Crystal record: BaPdInSn (R3m)

The starting structure is a calculated one from the Alexandria database (agm005192324).

How was it computed?
We optimised the atoms and lattice with plane-wave r2SCAN in our DFT code, keeping the symmetry. For comparison we relaxed it with PBEsol (our DFT code).

Computing times, on virtual CPUs of a shared AMD EPYC server
Method | k-points | One run
r2SCAN (our DFT code) | 10×10×10 | 1.7 min on 1 CPU
PBEsol (our DFT code) | 10×10×10 | 59 s on 1 CPU
SCAN (VASP) | 10×10×10 | not given
TM (VASP) | 10×10×10 | not given
HSE06 (our DFT code) | 8×8×8 | 61 s on 6 CPUs
One run is the wall time to compute the 4-atom cell from scratch, at fixed geometry with those k-points, plus any analysis of its bands, orbitals and charges, which differs between methods.

The plasma energy is the unscreened one, from the bands' slopes on the Fermi surface, which was sampled on a fine grid of its own, and not on the k-mesh. It is not the plasmon's energy, which is shifted by transitions between bands. Among metals that have been measured, Drude fits to optical data mostly come within 10% of such values for simple and noble metals. They are up to about 40% lower for transition metals and their compounds, and lower still for strongly correlated ones. The mean over directions is a root mean square. The resistivity is only the part that phonons cause in a perfect, ordered crystal, by the Boltzmann equation with harmonic phonons and no thermal expansion. In tests, half of 74 compounds measured 1.1 to 2 times r2SCAN's value, or 1.2 to 2.1 times PBEsol's, in part from their defects. A quarter measured more, carbides often several times as much, and a few about a third less than was computed. The mean over directions is the inverse of the mean conductivity, and is near a polycrystal's value.

Where are the atoms?
The crystal is trigonal (R3m). Its primitive cell in extended XYZ format, in Å:
4
Lattice="-2.3222 4.0221 0 2.3222 4.0221 0 -2.3222 -1.3407 -6.3193" pbc="T T T"
Pd -2.322 4.022 -3.338
In -2.322 1.341 -3.975
Sn 0 2.681 -2.429
Ba -2.322 4.022 -0.011

What is known of its stability?
At 0 K, r2SCAN finds no imaginary vibration in a supercell of 256 atoms.

What does the calculation predict?
Method | Formation energy (eV/atom) | Volume per atom (Å³) | Resistivity from phonons at 300 K (mean over directions), in μΩ cm | Drude plasma energy (mean over directions), in eV
r2SCAN | −0.668 | 29.51 | 36.9 | 4.11
PBEsol | −0.612 | 28.42 | 36.0 | 4.11

It has no band gap in r2SCAN. It has none in HSE06 either.